Relaxed structures: Al2BAs3

In Al2BAs3, one As atom in 27 (next to 2 Al and 2 B) was replaced by P or Se. All runs used one cell of 54 atoms, in which the atoms and the lattice relaxed.

Al2BAs3 (Imm2), relaxed in r2SCAN (our DFT code):
{"group": "Imm2", "cell": {"a": 3.769, "b": 11.425, "c": 5.465}, "sites": [["Al", "4d", 0, 0.163, 0.9993], ["As", "2a", 0, 0, 0.705], ["As", "4d", 0, 0.3495, 0.7765], ["B", "2b", 0, 0.5, 0.9935]]}

P substituting for As (next to 2 Al and 2 B) in Al2BAs3 (Imm2), 1 in 27, relaxed in r2SCAN (our DFT code):
{"group": "Imm2", "cell": {"a": 11.283, "b": 11.412, "c": 16.372}, "sites": [["Al", "4d", 0, 0.1592, 0.6697], ["Al", "4d", 0, 0.1627, 0.3336], ["Al", "4d", 0, 0.1635, 0.0004], ["Al", "8e", 0.1665, 0.3374, 0.8337], ["Al", "8e", 0.1669, 0.337, 0.1669], ["Al", "8e", 0.167, 0.3371, 0.4999], ["As", "2a", 0, 0, 0.0982], ["As", "2a", 0, 0, 0.4319], ["As", "4c", 0.1669, 0.5, 0.9321], ["As", "4c", 0.1669, 0.5, 0.598], ["As", "4c", 0.1685, 0.5, 0.2646], ["As", "4d", 0, 0.3491, 0.7411], ["As", "4d", 0, 0.3494, 0.4076], ["As", "4d", 0, 0.3496, 0.0747], ["As", "8e", 0.1655, 0.1503, 0.9071], ["As", "8e", 0.1657, 0.1505, 0.5751], ["As", "8e", 0.1668, 0.1505, 0.2411], ["B", "2b", 0, 0.5, 0.0023], ["B", "2b", 0, 0.5, 0.3355], ["B", "2b", 0, 0.5, 0.6682], ["B", "4c", 0.16, 0, 0.8335], ["B", "4c", 0.1665, 0, 0.5026], ["B", "4c", 0.1666, 0, 0.1687], ["P", "2a", 0, 0, 0.7661]]}

P substituting for As (next to 2 Al and 2 B) in Al2BAs3 (Imm2), 1 in 27, relaxed in PBEsol (our DFT code):
{"group": "Imm2", "cell": {"a": 11.222, "b": 11.388, "c": 16.364}, "sites": [["Al", "4d", 0, 0.1588, 0.0035], ["Al", "4d", 0, 0.1625, 0.6672], ["Al", "4d", 0, 0.1633, 0.334], ["Al", "8e", 0.1665, 0.3377, 0.1673], ["Al", "8e", 0.1669, 0.3371, 0.5005], ["Al", "8e", 0.167, 0.3373, 0.8334], ["As", "2a", 0, 0, 0.4323], ["As", "2a", 0, 0, 0.7661], ["As", "4c", 0.167, 0.5, 0.2663], ["As", "4c", 0.167, 0.5, 0.9321], ["As", "4c", 0.1687, 0.5, 0.5988], ["As", "4d", 0, 0.3499, 0.0739], ["As", "4d", 0, 0.3502, 0.7404], ["As", "4d", 0, 0.3504, 0.4075], ["As", "8e", 0.1654, 0.1495, 0.2398], ["As", "8e", 0.1655, 0.1498, 0.908], ["As", "8e", 0.1668, 0.1497, 0.574], ["B", "2b", 0, 0.5, 0.0011], ["B", "2b", 0, 0.5, 0.3353], ["B", "2b", 0, 0.5, 0.6684], ["B", "4c", 0.1598, 0, 0.1664], ["B", "4c", 0.1665, 0, 0.8357], ["B", "4c", 0.1666, 0, 0.5017], ["P", "2a", 0, 0, 0.1003]]}

P substituting for As (next to 2 Al and 2 B) in Al2BAs3 (Imm2), 1 in 27, relaxed in HSE06 (VASP):
{"group": "Imm2", "cell": {"a": 11.247, "b": 11.393, "c": 16.352}, "sites": [["Al", "4d", 0, 0.3366, 0.0005], ["Al", "4d", 0, 0.3373, 0.3337], ["Al", "4d", 0, 0.3409, 0.6699], ["Al", "8e", 0.1665, 0.1625, 0.8338], ["Al", "8e", 0.1669, 0.163, 0.167], ["Al", "8e", 0.167, 0.1628, 0.4999], ["As", "2b", 0, 0.5, 0.0986], ["As", "2b", 0, 0.5, 0.4323], ["As", "4c", 0.1669, 0, 0.9325], ["As", "4c", 0.1669, 0, 0.5984], ["As", "4c", 0.1686, 0, 0.265], ["As", "4d", 0, 0.15, 0.0745], ["As", "4d", 0, 0.1502, 0.4074], ["As", "4d", 0, 0.1505, 0.7409], ["As", "8e", 0.1655, 0.3501, 0.9069], ["As", "8e", 0.1657, 0.3499, 0.575], ["As", "8e", 0.1668, 0.3499, 0.241], ["B", "2a", 0, 0, 0.002], ["B", "2a", 0, 0, 0.3351], ["B", "2a", 0, 0, 0.6679], ["B", "4c", 0.1601, 0.5, 0.8332], ["B", "4c", 0.1665, 0.5, 0.5023], ["B", "4c", 0.1666, 0.5, 0.1684], ["P", "2b", 0, 0.5, 0.7664]]}

Se substituting for As (next to 2 Al and 2 B) in Al2BAs3 (Imm2), 1 in 27, spin-polarized, relaxed in r2SCAN (our DFT code):
54
Lattice="11.4726 0 -0.047 0 11.4058 0 -5.77 -5.7029 8.173" pbc="T T T"
B 0.198 0.002 0.005
B 3.718 0.002 0.025
Al 3.816 3.847 -0.005
Al 0.027 3.851 0.002
Al 0.027 7.56 0.002
Al 3.816 7.563 -0.005
B 7.023 0.002 0.263
As 0.031 1.714 1.21
As 3.785 1.724 1.222
As 7.588 1.721 1.163
As 0.031 9.697 1.21
As 3.785 9.686 1.222
As 7.588 9.69 1.163
As 0.013 5.705 1.618
As 3.811 5.705 1.606
As 7.649 5.705 1.554
Al 9.538 -1.818 2.611
Al 9.538 1.822 2.611
Al 5.72 -1.86 2.68
Al 5.72 1.864 2.68
B -1.92 5.705 2.743
B 5.732 5.705 2.719
Al 1.908 -1.881 2.752
Al 1.908 1.886 2.752
B 1.908 5.705 2.785
As -1.919 3.962 3.896
As 5.746 3.985 3.891
As -1.919 7.449 3.896
As 5.746 7.425 3.891
As 1.907 4.016 4.011
As 1.907 7.395 4.011
As -1.941 0.002 4.308
As 1.888 0.002 4.327
As 5.716 0.002 4.286
Al -3.816 3.832 5.421
Al 3.891 3.851 5.409
Al -3.816 7.578 5.421
Al 3.891 7.559 5.409
B -3.856 0.002 5.468
B -0.039 0.002 5.463
B 3.807 0.002 5.453
Al -0.055 3.85 5.455
Al -0.055 7.561 5.455
As -3.848 -1.711 6.657
As -0.049 -1.709 6.654
As 3.806 -1.723 6.651
As -3.848 1.716 6.657
As -0.049 1.714 6.654
As 3.806 1.728 6.651
As -3.807 5.705 7.029
Se 4.083 5.705 6.999
As -0.247 5.705 7.078
Al 1.87 -1.859 8.123
Al 1.87 1.864 8.123

Se substituting for As (next to 2 Al and 2 B) in Al2BAs3 (Imm2), 1 in 27, spin-polarized, relaxed in PBEsol (our DFT code):
54
Lattice="11.4242 0 -0.041 0 11.3814 0 -5.7415 -5.6907 8.155" pbc="T T T"
B 0.187 0.002 0.001
B 3.707 0.002 0.035
Al 0.024 3.85 0.007
Al 3.795 3.846 0.001
Al 0.024 7.536 0.007
Al 3.795 7.54 0.001
B 7.035 0.002 0.249
As 0.03 1.702 1.198
As 3.769 1.714 1.216
As 7.566 1.714 1.156
As 0.03 9.684 1.198
As 3.769 9.672 1.216
As 7.566 9.672 1.156
As 0.014 5.693 1.634
As 3.794 5.693 1.624
As 7.619 5.693 1.574
Al 9.508 -1.808 2.625
Al 9.508 1.813 2.625
Al 5.69 -1.847 2.688
Al 5.69 1.852 2.688
B -1.906 5.693 2.725
B 5.71 5.693 2.703
Al 1.897 -1.873 2.754
Al 1.897 1.878 2.754
B 1.901 5.693 2.77
As -1.907 3.963 3.877
As 5.731 3.989 3.875
As -1.907 7.423 3.877
As 5.731 7.397 3.875
As 1.902 4.017 3.994
As 1.902 7.369 3.994
As -1.933 0.002 4.324
As 1.877 0.002 4.339
As 5.693 0.002 4.305
B -0.038 0.002 5.443
B 3.786 0.002 5.438
Al -3.792 3.825 5.413
Al -0.051 3.835 5.441
Al 3.876 3.844 5.399
Al 3.876 7.542 5.399
Al -3.792 7.561 5.413
Al -0.051 7.551 5.441
B -3.836 0.002 5.451
As -3.831 -1.699 6.636
As -0.051 -1.694 6.635
As 3.793 -1.711 6.632
As -3.831 1.703 6.636
As -0.051 1.699 6.635
As 3.793 1.716 6.632
As -3.786 5.693 7.023
Se 4.036 5.693 7.017
As -0.234 5.693 7.063
Al 1.862 -1.84 8.106
Al 1.862 1.844 8.106

Se substituting for As (next to 2 Al and 2 B) in Al2BAs3 (Imm2), 1 in 27, spin-polarized, relaxed in HSE06 (VASP):
54
Lattice="11.4325 0 -0.0476 0 11.3849 0 -5.7503 -5.6925 8.1665" pbc="T T T"
B 0.188 0.002 -0.001
B 3.7 0.002 0.023
Al 0.028 3.845 0.004
Al 3.802 3.841 -0.005
Al 0.028 7.544 0.004
Al 3.802 7.548 -0.005
B 6.976 0.002 0.295
As 0.03 1.706 1.205
As 3.769 1.716 1.216
As 7.564 1.721 1.163
As 0.03 9.684 1.205
As 3.769 9.674 1.216
As 7.564 9.669 1.163
As 0.014 5.695 1.624
As 3.798 5.695 1.61
As 7.623 5.695 1.559
Al 9.508 -1.815 2.613
Al 9.508 1.819 2.613
Al 5.697 -1.852 2.676
Al 5.697 1.857 2.676
B -1.91 5.695 2.736
B 5.715 5.695 2.708
Al 1.9 -1.878 2.751
Al 1.9 1.883 2.751
B 1.903 5.695 2.778
As -1.91 3.959 3.89
As 5.727 3.982 3.881
As -1.91 7.43 3.89
As 5.727 7.408 3.881
As 1.902 4.014 4.005
As 1.902 7.376 4.005
As -1.935 0.002 4.313
As 1.88 0.002 4.329
As 5.695 0.002 4.287
B 3.794 0.002 5.441
Al -3.803 3.826 5.416
Al 3.882 3.845 5.404
Al 3.882 7.545 5.404
Al -3.803 7.564 5.416
B -3.842 0.002 5.459
B -0.038 0.002 5.453
Al -0.054 3.844 5.452
Al -0.054 7.545 5.452
As -3.835 -1.704 6.648
As -0.049 -1.701 6.646
As 3.795 -1.715 6.641
As -3.835 1.709 6.648
As -0.049 1.706 6.646
As 3.795 1.72 6.641
As -3.798 5.695 7.023
Se 4.068 5.695 6.998
As -0.251 5.695 7.079
Al 1.864 -1.852 8.116
Al 1.864 1.856 8.116
